Relaxed structures: Cr

In pure Cr, every Cr atom was replaced by Fe or Co. Each began in the structure of Cr, and the atoms and the lattice relaxed within its symmetry.

Co (Im-3m), spin-polarized, unstable to distortion according to a learned potential, relaxed in PBEsol (GPAW):
{"group": "Im-3m", "cell": {"a": 2.775}, "sites": [["Co", "2a", 0, 0, 0]]}
